Relaxed structures: Mg2LaY2

Films of Mg2LaY2 with (001) faces were cut to different thicknesses. Each has the bulk's composition, and bare surfaces. Indices refer to the conventional cell of the ordered crystal (Cmcm). The in-plane lattice was held at the bulk's, and all atoms relaxed.

Mg2LaY2 (Cmcm), relaxed in PBEsol:
{"group": "Cmcm", "cell": {"a": 3.756, "b": 27.768, "c": 5.5}, "sites": [["La", "4c", 0, 0.1501, 0.75], ["Mg", "4c", 0, 0.3592, 0.75], ["Mg", "4c", 0, 0.4505, 0.25], ["Y", "4c", 0, 0.0462, 0.25], ["Y", "4c", 0, 0.237, 0.25]]}

The (001) surface of Mg2LaY2 (Cmcm), 5.5 Å film, relaxed in r2SCAN:
10
Lattice="14.2565 -0.0077 0 -0.5143 3.8023 0 0 0 15.75" pbc="T T F"
Mg 10.016 1.355 6.154
Mg 0.929 2.062 6.162
Y 6.894 2.868 6.503
La 4.158 0.562 6.929
Y 12.352 3.607 7.011
Y 1.39 0.188 8.739
La 9.584 3.232 8.821
Y 6.848 0.926 9.247
Mg 12.813 1.733 9.588
Mg 3.726 2.44 9.596

The (001) surface of Mg2LaY2 (Cmcm), 5.5 Å film, relaxed in PBEsol:
10
Lattice="14.0105 0 0 -0.5034 3.7218 0 0 0 15.75" pbc="T T F"
Mg 9.863 1.334 6.025
Mg 0.988 2.029 6.155
Y 6.76 2.809 6.5
Y 12.162 3.54 7.012
La 4.099 0.554 7.077
Y 1.345 0.182 8.738
La 9.409 3.168 8.673
Y 6.747 0.913 9.25
Mg 12.52 1.693 9.595
Mg 3.644 2.388 9.725

The (001) surface of Mg2LaY2 (Cmcm), 8.2 Å film, relaxed in r2SCAN:
15
Lattice="14.2565 -0.0077 0 -0.5143 3.8023 0 0 0 18.4999" pbc="T T F"
Mg 10.015 1.355 6.428
La 4.176 0.565 6.499
Y 7.026 2.886 6.523
Mg 1.072 2.081 6.58
Y 12.42 3.616 6.702
Y 1.38 0.187 9.25
Y 6.652 0.9 9.25
Mg 12.767 1.727 9.25
Mg 3.782 2.448 9.25
La 9.657 3.242 9.25
Y 12.42 3.616 11.798
Mg 1.072 2.081 11.92
La 4.176 0.565 12.001
Y 7.026 2.886 11.977
Mg 10.015 1.355 12.072

The (001) surface of Mg2LaY2 (Cmcm), 8.2 Å film, relaxed in PBEsol:
15
Lattice="14.0105 0 0 -0.5034 3.7218 0 0 0 18.4999" pbc="T T F"
La 4.135 0.559 6.548
Mg 9.832 1.33 6.459
Y 6.889 2.827 6.531
Mg 1.09 2.042 6.583
Y 12.208 3.546 6.735
Y 1.342 0.181 9.25
Y 6.569 0.888 9.25
Mg 12.495 1.69 9.25
Mg 3.721 2.398 9.25
La 9.448 3.173 9.25
Y 12.208 3.546 11.765
Mg 1.09 2.042 11.917
La 4.135 0.559 11.952
Mg 9.832 1.33 12.041
Y 6.889 2.827 11.968

The (001) surface of Mg2LaY2 (Cmcm), 11.0 Å film, relaxed in r2SCAN:
20
Lattice="14.2565 -0.0077 0 -0.5143 3.8023 0 0 0 21.2499" pbc="T T F"
Mg 9.98 1.35 6.277
Mg 0.983 2.069 6.432
La 4.177 0.565 6.523
Y 6.964 2.878 6.477
Y 12.341 3.605 6.903
Y 1.378 0.186 9.087
La 9.607 3.235 9.097
Y 6.629 0.897 9.244
Mg 3.742 2.442 9.294
Mg 12.71 1.719 9.514
Mg 1.032 2.076 11.736
Mg 10 1.353 11.956
Y 7.113 2.898 12.006
La 4.135 0.559 12.153
Y 12.365 3.608 12.162
Y 1.401 0.19 14.346
La 9.565 3.23 14.727
Y 6.778 0.917 14.773
Mg 12.759 1.726 14.818
Mg 3.762 2.445 14.973

The (001) surface of Mg2LaY2 (Cmcm), 11.0 Å film, relaxed in PBEsol:
20
Lattice="14.0105 0 0 -0.5034 3.7218 0 0 0 21.2499" pbc="T T F"
Mg 9.799 1.325 6.237
Mg 0.95 2.023 6.353
Y 6.818 2.817 6.488
La 4.104 0.555 6.668
Y 12.107 3.532 6.99
Y 1.353 0.183 9.006
La 9.397 3.166 9.033
Y 6.54 0.885 9.253
Mg 3.679 2.393 9.41
Mg 12.457 1.685 9.584
Mg 1.05 2.037 11.666
Mg 9.828 1.329 11.839
Y 6.967 2.837 11.997
La 4.11 0.556 12.217
Y 12.154 3.539 12.244
Y 1.4 0.189 14.26
La 9.403 3.167 14.582
Y 6.689 0.905 14.762
Mg 12.558 1.698 14.897
Mg 3.708 2.396 15.013
